Hf4Pb4C5Ge3 (P3m1)

Hf4Pb4C5Ge3 was built from Sn4Si4C5Ge3 (P3m1; itself made from SiC by substitution) by replacing Si by Pb, then replacing Sn by Hf.

Structure relaxed by rev-vdW-DF2 in the program VASP.

Computing times, on virtual CPUs of a shared server
Method | k-points | One run
rev-vdW-DF2 (VASP) | 10×10×1 | 11 min on 16 CPUs
One run is the wall time to compute the 16-atom cell from scratch, at fixed geometry with those k-points, plus any analysis of its bands, orbitals and charges, which differs between methods.

A machine-learned potential finds that this structure, once disturbed, distorts and gains at least 208 meV per atom. The density of states is a broadened average over interpolated bands, and can be 20% or more from the value at the Fermi level itself. The formation energy's elemental references include diamond-cubic C.

Property | rev-vdW-DF2
Formation energy (eV/atom) | 0.630
Volume per atom (Å³) | 20.92
Density of states within 0.4 eV of E_F (states/eV per atom) | 0.43

It has no band gap in rev-vdW-DF2, and the states at the Fermi level are mainly Hf d and Ge p.

In rev-vdW-DF2 it is unstable against its elements.

The crystal is trigonal (P3m1). Its primitive cell in POSCAR format:
Hf4Pb4C5Ge3
1.0
3.7669 0 0
-1.8834 3.2622 0
0 0 27.2327
C Pb Ge Hf
5 4 3 4
Direct
0.6667 0.3333 0.0594
0.3333 0.6667 0.7348
0.6667 0.3333 0.6483
0.3333 0.6667 0.9462
0.6667 0.3333 0.8305
0.3333 0.6667 0.0874
0.6667 0.3333 0.5581
0.3333 0.6667 0.8593
0.6667 0.3333 0.9732
0.3333 0.6667 0.1889
0.3333 0.6667 0.4874
0.6667 0.3333 0.3371
0.6667 0.3333 0.2413
0.3333 0.6667 0.3906
0.3333 0.6667 0.6575
0.6667 0.3333 0.7499